Relaxed structures: In2AlP3

One point defect at a time was put into In2AlP3: P-on-Al antisite (site 2 of 2); P vacancy (site 6 of 6); P interstitial. The perfect cell has 24 atoms. Its lattice was held, and the atoms relaxed.

A neutral P-on-Al antisite (site 2 of 2) in In2AlP3 (Pm), 24-atom cell, relaxed in r2SCAN:
24
Lattice="7.0529 4.0694 -0.0033 -7.0529 4.0694 0.0033 -0.0047 -4.0694 9.9765" pbc="T T T"
Al -0.036 4.069 0.027
P -0.004 0 2.342
P -0.032 4.069 2.41
P -3.521 2.016 2.457
P 3.532 2.053 2.454
In -1.172 2.008 3.345
In 5.881 2.061 3.342
In -4.694 4.069 3.329
In 2.325 4.069 3.354
P 2.511 0 5.923
P -1.246 1.927 5.891
P 5.807 2.142 5.888
P 2.435 4.069 5.914
P -2.315 4.069 6.609
In 1.155 -2.016 6.726
Al -2.342 0 6.67
In 1.155 2.016 6.726
P 4.789 0 8.951
P -2.243 0 9.052
P 1.044 -2.023 9.266
P 1.044 2.023 9.266
In -3.528 2.03 9.897
In 3.525 2.039 9.894
Al -0.029 4.069 9.932

A neutral P-on-Al antisite (site 2 of 2) in In2AlP3 (Pm), 24-atom cell, relaxed in PBEsol:
24
Lattice="7.0231 4.058 0.0006 -7.0231 4.058 -0.0006 0.0009 -4.058 9.9346" pbc="T T T"
Al -0.027 4.058 0.029
P -0.019 0 2.349
P -3.508 2.011 2.435
P 3.515 2.046 2.436
P -0.029 4.058 2.409
In 2.341 0 3.31
In -1.176 2.012 3.339
In 5.847 2.046 3.339
In 2.322 4.058 3.343
P 2.501 0 5.892
P -1.259 1.973 5.887
P 5.764 2.085 5.888
P 2.415 4.058 5.891
Al -2.339 0 6.64
P -2.269 4.058 6.561
In 1.15 -2.007 6.701
In 1.15 2.007 6.701
P 4.797 0 8.881
P -2.225 0 9.016
P 1.055 -2.018 9.232
P 1.055 2.018 9.232
In -3.495 2.034 9.841
In 3.528 2.024 9.842
Al -0.013 4.058 9.895

A neutral P-on-Al antisite (site 2 of 2) in In2AlP3 (Pm), 24-atom cell, relaxed in r2SCAN+D3(BJ)-ATM:
24
Lattice="7.0299 4.0563 -0.0032 -7.0299 4.0563 0.0032 -0.0045 -4.0563 9.9374" pbc="T T T"
Al -0.035 4.056 0.028
P -0.006 0 2.332
P -3.509 2.009 2.446
P 3.521 2.048 2.443
P -0.033 4.056 2.403
In -1.169 2.002 3.335
In 5.861 2.054 3.332
In -4.68 4.056 3.314
In 2.317 4.056 3.344
P 2.505 0 5.898
P -1.245 1.923 5.873
P 5.785 2.133 5.869
P 2.426 4.056 5.894
Al -2.336 0 6.646
P -2.305 4.056 6.576
In 1.15 -2.008 6.7
In 1.15 2.008 6.7
P 4.777 0 8.906
P -2.234 0 9.019
P 1.041 -2.016 9.231
P 1.041 2.016 9.231
In -3.514 2.026 9.855
In 3.516 2.03 9.852
Al -0.028 4.056 9.89

A neutral P vacancy (site 6 of 6) in In2AlP3 (Pm), 24-atom cell, relaxed in r2SCAN:
23
Lattice="7.0529 4.0694 -0.0033 -7.0529 4.0694 0.0033 -0.0047 -4.0694 9.9765" pbc="T T T"
Al -0.003 0.003 0.015
Al -0.003 4.067 0.015
P 0.015 -0.067 2.409
P -3.498 2.035 2.438
P 0.015 4.136 2.409
P 3.762 2.035 2.535
In -1.113 2.035 3.212
In 2.4 0.057 3.269
In 2.4 4.013 3.269
In 6.031 2.035 3.825
P 2.408 -0.036 5.847
P -1.207 2.035 5.8
P 2.408 4.106 5.847
In 0.824 -2.035 6.491
Al -2.492 0.283 6.705
In 1.215 2.035 6.73
Al -2.492 3.787 6.705
P -2.23 0.002 9.019
P 4.823 -0.002 9.016
P 1.024 -2.035 9.163
P 1.052 2.035 9.254
In -3.545 2.035 9.945
In 3.527 2.035 9.887

A neutral P vacancy (site 6 of 6) in In2AlP3 (Pm), 24-atom cell, relaxed in PBEsol:
23
Lattice="7.0231 4.058 0.0006 -7.0231 4.058 -0.0006 0.0009 -4.058 9.9346" pbc="T T T"
Al -0.003 -0.002 0.025
Al -0.003 4.06 0.025
P -0.001 -0.088 2.417
P -3.486 2.029 2.427
P -0.001 4.146 2.417
P 3.75 2.029 2.521
In 2.382 0.059 3.249
In -1.104 2.029 3.189
In 2.382 3.999 3.249
In 5.979 2.029 3.86
P 2.391 -0.043 5.817
P -1.186 2.029 5.761
P 2.391 4.101 5.817
In 0.828 -2.029 6.493
Al -2.458 0.254 6.649
Al -2.458 3.804 6.649
In 1.217 2.029 6.696
P -2.21 -0.004 8.973
P 4.813 0.004 8.974
P 1.032 -2.029 9.14
P 1.058 2.029 9.214
In 3.522 2.029 9.848
In -3.51 2.029 9.885

A neutral P vacancy (site 6 of 6) in In2AlP3 (Pm), 24-atom cell, relaxed in r2SCAN+D3(BJ)-ATM:
23
Lattice="7.0299 4.0563 -0.0032 -7.0299 4.0563 0.0032 -0.0045 -4.0563 9.9374" pbc="T T T"
Al -0.006 -0.005 0.023
Al -0.006 4.061 0.023
P -0.005 -0.086 2.412
P -3.488 2.028 2.425
P -0.005 4.142 2.412
P 3.736 2.028 2.52
In -1.107 2.028 3.196
In 2.378 0.052 3.251
In 2.378 4.004 3.251
In 5.972 2.028 3.857
P 2.405 -0.038 5.823
P -1.195 2.028 5.77
P 2.405 4.094 5.823
In 0.839 -2.028 6.491
Al -2.46 0.255 6.652
In 1.214 2.028 6.698
Al -2.46 3.801 6.652
P -2.215 -0.002 8.97
P 4.815 0.002 8.967
P 1.024 -2.028 9.149
P 1.052 2.028 9.217
In 3.521 2.028 9.844
In -3.519 2.028 9.894

A neutral P interstitial in In2AlP3 (Pm), 24-atom cell, spin-polarized, relaxed in r2SCAN:
25
Lattice="7.0529 4.0694 -0.0033 -7.0529 4.0694 0.0033 -0.0047 -4.0694 9.9765" pbc="T T T"
Al -0.106 4.007 0.012
In -3.646 5.994 0.033
In 3.409 6.023 0.032
P 0.045 0.177 2.312
P -0.081 4.043 2.374
P 3.486 2.01 2.536
P -3.606 1.977 2.557
In 5.926 2.177 3.048
In 2.333 -0.03 3.424
In 2.244 4.017 3.405
In -1.265 2.056 3.456
P -0.985 -1.367 5.558
P -0.842 4.654 5.645
P 2.455 0.047 5.969
P -1.461 1.787 6.002
P 2.37 3.928 5.954
In -5.778 2.026 6.722
Al -2.494 -0.132 6.789
In 0.963 1.966 6.788
Al -2.472 3.738 6.901
P -2.353 -0.108 9.143
P 0.969 -2.058 9.212
P 4.692 -0.097 9.218
P 0.944 1.994 9.322
Al 6.967 0.004 9.949

A neutral P interstitial in In2AlP3 (Pm), 24-atom cell, spin-polarized, relaxed in PBEsol (doubtful):
25
Lattice="7.0231 4.058 0.0006 -7.0231 4.058 -0.0006 0.0009 -4.058 9.9346" pbc="T T T"
Al -0.11 4.006 0.014
In -3.636 5.977 0.027
In 3.387 6.013 0.043
P 0.058 0.225 2.306
P -0.1 4.056 2.373
P 3.473 2.009 2.523
P -3.596 1.971 2.551
In 5.904 2.217 3.024
In 2.33 -0.026 3.411
In 2.221 4.003 3.378
In -1.267 2.079 3.459
P -0.953 -1.394 5.527
P -0.776 4.587 5.589
P 2.471 0.055 5.943
P 2.334 3.889 5.915
P -1.471 1.749 5.981
In -5.738 2.021 6.692
Al -2.493 -0.181 6.759
In 0.937 1.936 6.762
Al -2.421 3.727 6.886
P -2.347 -0.107 9.105
P 0.97 -2.04 9.172
P 4.671 -0.089 9.202
P 0.942 1.997 9.285
Al 6.945 0.016 9.909

A neutral P interstitial in In2AlP3 (Pm), 24-atom cell, spin-polarized, relaxed in r2SCAN+D3(BJ)-ATM:
25
Lattice="7.0299 4.0563 -0.0032 -7.0299 4.0563 0.0032 -0.0045 -4.0563 9.9374" pbc="T T T"
Al -0.106 3.994 0.01
In -3.635 5.973 0.03
In 3.395 6.003 0.034
P 0.049 0.187 2.302
P -0.083 4.03 2.363
P -3.597 1.97 2.55
P 3.478 2.005 2.525
In 5.911 2.176 3.03
In 2.327 -0.028 3.413
In -1.262 2.053 3.447
In 2.234 4.002 3.393
P -0.976 -1.37 5.535
P -0.831 4.626 5.617
P 2.452 0.06 5.948
P 2.36 3.913 5.932
P -1.466 1.773 5.982
In -5.75 2.027 6.691
Al -2.489 -0.146 6.764
In 0.95 1.962 6.762
Al -2.462 3.726 6.876
P -2.346 -0.111 9.108
P 0.966 -2.05 9.172
P 4.678 -0.095 9.185
P 0.937 1.989 9.288
Al 6.945 0.007 9.908
